Relaxed structures: Ba2LaRuO6

Biaxial strain was applied to Ba2LaRuO6 in the (0001) plane. Positive strain is tensile. The atoms and the rest of the lattice relaxed, so that the only stress is the imposed one.

Ba2LaRuO6 (R-3), spin-polarized, not the ground state, relaxed in HISS:
{"group": "R-3", "cell": {"a": 6.042, "c": 14.6}, "sites": [["Ba", "6c", 0, 0, 0.2519], ["La", "3a", 0, 0, 0], ["O", "18f", 0.0349, 0.4746, 0.2429], ["Ru", "3b", 0, 0, 0.5]]}

Ba2LaRuO6 (R-3), -1.5% biaxial strain in the (0001) plane, spin-polarized, not the ground state, relaxed in HSE06:
{"group": "R-3", "cell": {"a": 5.97, "c": 14.937}, "sites": [["Ba", "6c", 0, 0, 0.2477], ["La", "3a", 0, 0, 0], ["O", "18f", 0.0303, 0.5559, 0.2416], ["Ru", "3b", 0, 0, 0.5]]}

Ba2LaRuO6 (R-3), -1.5% biaxial strain in the (0001) plane, spin-polarized, not the ground state, relaxed in PBEsol:
{"group": "R-3", "cell": {"a": 5.958, "c": 14.808}, "sites": [["Ba", "6c", 0, 0, 0.2488], ["La", "3a", 0, 0, 0], ["O", "18f", 0.03, 0.5616, 0.2425], ["Ru", "3b", 0, 0, 0.5]]}

Ba2LaRuO6 (R-3), -1.5% biaxial strain in the (0001) plane, spin-polarized, not the ground state, relaxed in r2SCAN:
{"group": "R-3", "cell": {"a": 5.994, "c": 14.975}, "sites": [["Ba", "6c", 0, 0, 0.2482], ["La", "3a", 0, 0, 0], ["O", "18f", 0.0298, 0.5553, 0.242], ["Ru", "3b", 0, 0, 0.5]]}

Ba2LaRuO6 (R-3), -1.5% biaxial strain in the (0001) plane, spin-polarized, not the ground state, relaxed in HISS:
{"group": "R-3", "cell": {"a": 5.952, "c": 14.896}, "sites": [["Ba", "6c", 0, 0, 0.2478], ["La", "3a", 0, 0, 0], ["O", "18f", 0.0311, 0.554, 0.2414], ["Ru", "3b", 0, 0, 0.5]]}

Ba2LaRuO6 (R-3), -0.75% biaxial strain in the (0001) plane, spin-polarized, not the ground state, relaxed in HSE06:
{"group": "R-3", "cell": {"a": 6.016, "c": 14.774}, "sites": [["Ba", "6c", 0, 0, 0.2502], ["La", "3a", 0, 0, 0], ["O", "18f", 0.0325, 0.4731, 0.2425], ["Ru", "3b", 0, 0, 0.5]]}

Ba2LaRuO6 (R-3), -0.75% biaxial strain in the (0001) plane, spin-polarized, not the ground state, relaxed in PBEsol:
{"group": "R-3", "cell": {"a": 6.003, "c": 14.643}, "sites": [["Ba", "6c", 0, 0, 0.2511], ["La", "3a", 0, 0, 0], ["O", "18f", 0.0321, 0.4672, 0.2433], ["Ru", "3b", 0, 0, 0.5]]}

Ba2LaRuO6 (R-3), -0.75% biaxial strain in the (0001) plane, spin-polarized, not the ground state, relaxed in r2SCAN:
{"group": "R-3", "cell": {"a": 6.039, "c": 14.815}, "sites": [["Ba", "6c", 0, 0, 0.2503], ["La", "3a", 0, 0, 0], ["O", "18f", 0.0318, 0.559, 0.2428], ["Ru", "3b", 0, 0, 0.5]]}

Ba2LaRuO6 (R-3), -0.75% biaxial strain in the (0001) plane, spin-polarized, not the ground state, relaxed in HISS:
{"group": "R-3", "cell": {"a": 5.997, "c": 14.735}, "sites": [["Ba", "6c", 0, 0, 0.2501], ["La", "3a", 0, 0, 0], ["O", "18f", 0.0332, 0.4754, 0.2422], ["Ru", "3b", 0, 0, 0.5]]}

Ba2LaRuO6 (R-3), +0.75% biaxial strain in the (0001) plane, spin-polarized, not the ground state, relaxed in HSE06:
{"group": "R-3", "cell": {"a": 6.107, "c": 14.517}, "sites": [["Ba", "6c", 0, 0, 0.2537], ["La", "3a", 0, 0, 0], ["O", "18f", 0.0357, 0.4724, 0.2439], ["Ru", "3b", 0, 0, 0.5]]}

Ba2LaRuO6 (R-3), +0.75% biaxial strain in the (0001) plane, spin-polarized, not the ground state, relaxed in PBEsol:
{"group": "R-3", "cell": {"a": 6.094, "c": 14.38}, "sites": [["Ba", "6c", 0, 0, 0.2542], ["La", "3a", 0, 0, 0], ["O", "18f", 0.0351, 0.4664, 0.2446], ["Ru", "3b", 0, 0, 0.5]]}

Ba2LaRuO6 (R-3), +0.75% biaxial strain in the (0001) plane, spin-polarized, not the ground state, relaxed in r2SCAN:
{"group": "R-3", "cell": {"a": 6.13, "c": 14.558}, "sites": [["Ba", "6c", 0, 0, 0.2533], ["La", "3a", 0, 0, 0], ["O", "18f", 0.0348, 0.4718, 0.244], ["Ru", "3b", 0, 0, 0.5]]}

Ba2LaRuO6 (R-3), +0.75% biaxial strain in the (0001) plane, spin-polarized, not the ground state, relaxed in HISS:
{"group": "R-3", "cell": {"a": 6.088, "c": 14.482}, "sites": [["Ba", "6c", 0, 0, 0.2533], ["La", "3a", 0, 0, 0], ["O", "18f", 0.0364, 0.4744, 0.2435], ["Ru", "3b", 0, 0, 0.5]]}

Ba2LaRuO6 (R-3), +1.5% biaxial strain in the (0001) plane, spin-polarized, not the ground state, relaxed in HSE06:
{"group": "R-3", "cell": {"a": 6.152, "c": 14.412}, "sites": [["Ba", "6c", 0, 0, 0.255], ["La", "3a", 0, 0, 0], ["O", "18f", 0.0371, 0.4729, 0.2444], ["Ru", "3b", 0, 0, 0.5]]}

Ba2LaRuO6 (R-3), +1.5% biaxial strain in the (0001) plane, spin-polarized, not the ground state, relaxed in PBEsol:
{"group": "R-3", "cell": {"a": 6.139, "c": 14.27}, "sites": [["Ba", "6c", 0, 0, 0.2554], ["La", "3a", 0, 0, 0], ["O", "18f", 0.0364, 0.4666, 0.2451], ["Ru", "3b", 0, 0, 0.5]]}

Ba2LaRuO6 (R-3), +1.5% biaxial strain in the (0001) plane, spin-polarized, not the ground state, relaxed in r2SCAN:
{"group": "R-3", "cell": {"a": 6.176, "c": 14.45}, "sites": [["Ba", "6c", 0, 0, 0.2545], ["La", "3a", 0, 0, 0], ["O", "18f", 0.0361, 0.472, 0.2445], ["Ru", "3b", 0, 0, 0.5]]}

Ba2LaRuO6 (R-3), +1.5% biaxial strain in the (0001) plane, spin-polarized, not the ground state, relaxed in HISS:
{"group": "R-3", "cell": {"a": 6.133, "c": 14.377}, "sites": [["Ba", "6c", 0, 0, 0.2545], ["La", "3a", 0, 0, 0], ["O", "18f", 0.0378, 0.4746, 0.2441], ["Ru", "3b", 0, 0, 0.5]]}

Ba2LaRuO6 (R-3), +1.5% biaxial strain in the (0001) plane, other dimensions held, spin-polarized, not the ground state, relaxed in HSE06:
{"group": "R-3", "cell": {"a": 6.152, "c": 14.636}, "sites": [["Ba", "6c", 0, 0, 0.2543], ["La", "3a", 0, 0, 0], ["O", "18f", 0.0363, 0.4755, 0.2438], ["Ru", "3b", 0, 0, 0.5]]}

Ba2LaRuO6 (R-3), +1.5% biaxial strain in the (0001) plane, other dimensions held, spin-polarized, not the ground state, relaxed in PBEsol:
{"group": "R-3", "cell": {"a": 6.139, "c": 14.503}, "sites": [["Ba", "6c", 0, 0, 0.255], ["La", "3a", 0, 0, 0], ["O", "18f", 0.0357, 0.4692, 0.2446], ["Ru", "3b", 0, 0, 0.5]]}

Ba2LaRuO6 (R-3), +1.5% biaxial strain in the (0001) plane, other dimensions held, spin-polarized, not the ground state, relaxed in r2SCAN:
{"group": "R-3", "cell": {"a": 6.176, "c": 14.682}, "sites": [["Ba", "6c", 0, 0, 0.2538], ["La", "3a", 0, 0, 0], ["O", "18f", 0.0353, 0.4745, 0.2439], ["Ru", "3b", 0, 0, 0.5]]}

Ba2LaRuO6 (R-3), +1.5% biaxial strain in the (0001) plane, other dimensions held, spin-polarized, not the ground state, relaxed in HISS:
{"group": "R-3", "cell": {"a": 6.133, "c": 14.599}, "sites": [["Ba", "6c", 0, 0, 0.2539], ["La", "3a", 0, 0, 0], ["O", "18f", 0.037, 0.4773, 0.2434], ["Ru", "3b", 0, 0, 0.5]]}
